Relaxed structures: GeO2

Biaxial strain was applied to GeO2 in the (100) plane. Positive strain is tensile. The atoms and the rest of the lattice relaxed, so that the only stress is the imposed one.

GeO2 (P42/mnm), relaxed in optB86b-vdW (VASP):
{"group": "P4_2/mnm", "cell": {"a": 4.441, "c": 2.9}, "sites": [["Ge", "2a", 0, 0, 0], ["O", "4f", 0.1939, 0.8061, 0.5]]}

GeO2 (P42/mnm), +1.5% biaxial strain in the (100) plane, relaxed in PBEsol (Quantum ESPRESSO):
{"group": "Pnnm", "cell": {"a": 4.357, "b": 4.497, "c": 2.929}, "sites": [["Ge", "2a", 0, 0, 0], ["O", "4g", 0.1997, 0.8123, 0.5]]}

GeO2 (P42/mnm), +1.5% biaxial strain in the (100) plane, relaxed in optB86b-vdW (VASP):
{"group": "Pnnm", "cell": {"a": 4.367, "b": 4.508, "c": 2.944}, "sites": [["Ge", "2a", 0, 0, 0], ["O", "4g", 0.2004, 0.8125, 0.5]]}

GeO2 (P42/mnm), +1.5% biaxial strain in the (100) plane, relaxed in LDA (SIESTA):
{"group": "Pnnm", "cell": {"a": 4.323, "b": 4.472, "c": 2.948}, "sites": [["Ge", "2a", 0, 0, 0], ["O", "4g", 0.2033, 0.8155, 0.5]]}

GeO2 (P42/mnm), +3% biaxial strain in the (100) plane, relaxed in PBEsol (Quantum ESPRESSO):
{"group": "Pnnm", "cell": {"a": 4.288, "b": 4.563, "c": 2.972}, "sites": [["Ge", "2a", 0, 0, 0], ["O", "4g", 0.2033, 0.8157, 0.5]]}

GeO2 (P42/mnm), +3% biaxial strain in the (100) plane, relaxed in optB86b-vdW (VASP):
{"group": "Pnnm", "cell": {"a": 4.299, "b": 4.574, "c": 2.988}, "sites": [["Ge", "2a", 0, 0, 0], ["O", "4g", 0.2042, 0.816, 0.5]]}

GeO2 (P42/mnm), +3% biaxial strain in the (100) plane, relaxed in LDA (SIESTA):
{"group": "Pnnm", "cell": {"a": 4.251, "b": 4.538, "c": 2.991}, "sites": [["Ge", "2a", 0, 0, 0], ["O", "4g", 0.2072, 0.8188, 0.5]]}

GeO2 (P42/mnm), +4.5% biaxial strain in the (100) plane, relaxed in PBEsol (Quantum ESPRESSO):
{"group": "Pnnm", "cell": {"a": 4.224, "b": 4.63, "c": 3.016}, "sites": [["Ge", "2a", 0, 0, 0], ["O", "4g", 0.2054, 0.8174, 0.5]]}

GeO2 (P42/mnm), +4.5% biaxial strain in the (100) plane, relaxed in optB86b-vdW (VASP):
{"group": "Pnnm", "cell": {"a": 4.236, "b": 4.641, "c": 3.031}, "sites": [["Ge", "2a", 0, 0, 0], ["O", "4g", 0.2065, 0.8178, 0.5]]}

GeO2 (P42/mnm), +4.5% biaxial strain in the (100) plane, relaxed in LDA (SIESTA):
{"group": "Pnnm", "cell": {"a": 4.185, "b": 4.604, "c": 3.035}, "sites": [["Ge", "2a", 0, 0, 0], ["O", "4g", 0.209, 0.8201, 0.5]]}

GeO2 (P42/mnm), +4.5% biaxial strain in the (100) plane, other dimensions held, relaxed in PBEsol (Quantum ESPRESSO):
{"group": "Pnnm", "cell": {"a": 4.43, "b": 4.63, "c": 3.016}, "sites": [["Ge", "2a", 0, 0, 0], ["O", "4g", 0.1968, 0.8137, 0.5]]}

GeO2 (P42/mnm), +4.5% biaxial strain in the (100) plane, other dimensions held, relaxed in optB86b-vdW (VASP):
{"group": "Pnnm", "cell": {"a": 4.441, "b": 4.641, "c": 3.031}, "sites": [["Ge", "2a", 0, 0, 0], ["O", "4g", 0.1978, 0.8138, 0.5]]}

GeO2 (P42/mnm), +4.5% biaxial strain in the (100) plane, other dimensions held, relaxed in LDA (SIESTA):
{"group": "Pnnm", "cell": {"a": 4.406, "b": 4.604, "c": 3.035}, "sites": [["Ge", "2a", 0, 0, 0], ["O", "4g", 0.1986, 0.8145, 0.5]]}
